Computed properties of Zr4Nb3VW4 (P2/m)

This crystal was derived from ZrNbW (Imma) by replacing 25% of the Nb by V in an ordered pattern.

The DFT code relaxed the cell in r2SCAN, with the DFT code's soft PAW datasets, plane waves to 500 eV, Gaussian smearing of 0.1 eV. A copy was also relaxed with PBEsol and the machine-learned potential PET-OMAD-S.

Computing times, on virtual CPUs of a shared Intel Xeon server
Method | k-points | One run
r2SCAN | 6×6×4 | 4.4 min on 1 CPU
PBEsol | 6×6×4 | 2.5 min on 1 CPU
r2SCAN+SOC | 6×6×4 | 3.7 min on 4 CPUs
PET-OMAD-S | n/a | under 1 s on 1 CPU
One run is the wall time to compute the 12-atom cell from scratch, at fixed geometry with those k-points, plus any analysis of its bands, orbitals and charges, which differs between methods.

The density of states is a broadened average over interpolated bands, and can be 20% or more from the value at the Fermi level itself.

data_Zr4Nb3VW4
_symmetry_space_group_name_H-M 'P2/m'
_symmetry_Int_Tables_number 10
_cell_length_a 5.473
_cell_length_b 5.376
_cell_length_c 7.678
_cell_angle_alpha 90
_cell_angle_beta 90.52
_cell_angle_gamma 90
loop_
_atom_site_label
_atom_site_fract_x
_atom_site_fract_y
_atom_site_fract_z
Zr1 0.2522 0.5 0.1222
Zr2 0.2505 0 0.3747
V1 0.5 0 0
Nb1 0 0.5 0.5
Nb2 0 0 0
Nb3 0.5 0.5 0.5
W1 0.7446 0.2474 0.2445

At 0 K, r2SCAN finds no imaginary vibration at the zone centre.

Property | r2SCAN | PBEsol | PET-OMAD-S
Formation energy (eV/atom) | −0.043 | −0.047 | −0.036
Volume per atom (Å³) | 18.82 | 18.37 | 18.40
Bulk modulus (GPa) | n/a | 187 | 166
Density of states within 0.4 eV of E_F (states/eV per atom) | 1.08 | 1.06 | n/a
Shear modulus (GPa) | n/a | 60 | 43
Debye temperature from elasticity (K) | n/a | 299 | 256

It has no band gap in r2SCAN.